Crystal record: Nb4NiSn (P4/mcc)

This crystal was derived from Nb4NiSi (P4/mcc) by replacing Si by Sn.

Method
We optimised the atoms and lattice with plane-wave PBEsol in Quantum ESPRESSO, keeping the symmetry. We then ran LAK (VASP) on the result. For comparison we relaxed it with the machine-learned potential SevenNet-0 and BLYP (VASP).

Computing times, on virtual CPUs of a shared server
Method | k-points | One run
PBEsol (Quantum ESPRESSO) | 6×6×7 | 2 min on 16 CPUs
BLYP (VASP) | 6×6×7 | not given
LAK (VASP) | 6×6×7 | not given
SevenNet-0 | n/a | under 1 s on 1 CPU
One run is the wall time to compute the 12-atom cell from scratch, at fixed geometry with those k-points, plus any analysis of its bands, orbitals and charges, which differs between methods.

The density of states is a broadened average over interpolated bands, and can be 20% or more from the value at the Fermi level itself. The properties listed below are for a state with no moment on Ni.

Structure
data_Nb4NiSn
_symmetry_space_group_name_H-M 'P4/mcc'
_symmetry_Int_Tables_number 124
_cell_length_a 6.28
_cell_length_b 6.28
_cell_length_c 5.256
_cell_angle_alpha 90
_cell_angle_beta 90
_cell_angle_gamma 90
loop_
_atom_site_label
_atom_site_fract_x
_atom_site_fract_y
_atom_site_fract_z
Sn1 0.5 0.5 0.25
Ni1 0 0 0.25
Nb1 0.1312 0.3276 0

Properties
Method | Formation energy (eV/atom) | Volume per atom (Å³) | Bulk modulus (GPa) | Density of states within 0.4 eV of E_F (states/eV per atom)
PBEsol | −0.047 | 17.27 | n/a | 0.93
SevenNet-0 | −0.035 | 17.85 | 171 | n/a
LAK | n/a | n/a | n/a | 0.82
BLYP | 0.056 | 18.83 | n/a | 1.05

It has no band gap in PBEsol, and the states at the Fermi level are mainly Nb d.

Stability
At 0 K, SevenNet-0 finds no imaginary vibration in a supercell of 24 atoms.